Hf3Cr2C2N3 (I4mm)

This crystal was modelled from Zr3Cr2C2N3 (I4mm; itself made from ZrN by substitution) by replacing Zr by Hf.

How was it computed?
r2SCAN: meta-GGA DFT (VASP), gave the structure
PBEsol: plane-wave DFT (VASP), relaxed for itself
PET-OMat-S: machine-learned potential, relaxed for itself

Computing times, on virtual CPUs of a shared Intel Xeon server
Method | k-points | One run
r2SCAN (VASP) | 10×10×10 | not given
PBEsol (VASP) | 10×10×10 | not given
MS1 (VASP) | 10×10×10 | not given
revTPSS (VASP) | 10×10×10 | not given
M06-SX (VASP) | 5×5×5 | not given
HSE06 (VASP) | 5×5×5 | not given
PET-OMat-S | n/a | under 1 s on 1 CPU
PBEsol+DMFT (w2dynamics) | 12×12×12 | 18 min on 8 CPUs
One run is the wall time to compute the 10-atom cell from scratch, at fixed geometry with those k-points, plus any analysis of its bands, orbitals and charges, which differs between methods. DMFT's k-points and times are for primitive cells, which can have fewer atoms, and one run covers its bands and all the iterations of its loop.

r2SCAN tends to overstate a metal's moments. The formation energy's elemental references include diamond-cubic C. The density of states is a broadened average over interpolated bands, and can be 20% or more from the value at the Fermi level itself. The spins were started parallel, and another order may lie lower.

Where are the atoms?
The crystal is tetragonal, I4mm (No. 107), with a = 3.153 Å, c = 22.221 Å. Its sites are C 2a (0, 0, 0.9998), 2a (0, 0, 0.3980); N 2a (0, 0, 0.6052), 2a (0, 0, 0.1999), 2a (0, 0, 0.7971); Cr 2a (0, 0, 0.7010), 2a (0, 0, 0.9010); Hf 2a (0, 0, 0.1022), 2a (0, 0, 0.3009), 2a (0, 0, 0.4949).

What is known of its stability?
At 0 K, PET-OMat-S finds a vibration that is very soft or unstable.

What does the calculation predict?
Formation energy (eV/atom): r2SCAN gives −1.182, PBEsol gives −1.016, PET-OMat-S gives −0.934
Spin moment per atom (μB): r2SCAN gives 0.57, PBEsol gives 0.49
Volume per atom (Å³): r2SCAN gives 11.04, PBEsol gives 10.69, PET-OMat-S gives 11.06
Bulk modulus (GPa): PET-OMat-S gives 232
Density of states at E_F (states/eV per atom): r2SCAN gives 0.23, PBEsol gives 0.38

It has no band gap in r2SCAN, and the states at the Fermi level are mainly Cr d and Hf d. Dynamical mean-field theory (PBEsol+DMFT in w2dynamics; U = 5.7 eV and J = 0.7 eV on Cr d; a static U of 6 eV on N p) describes the paramagnet at 600 K. Such results depend on U and J, and some true Mott insulators stay metals. The paramagnet is a bad metal, in which d electrons of Cr scatter too strongly to form quasiparticles, so it has no mass enhancement. It has unscreened d moments of up to 3.0 μB. These are doubtful, since the loop parted the Cr sites' d counts by 0.5 electrons, which may be an artefact of its fixed density.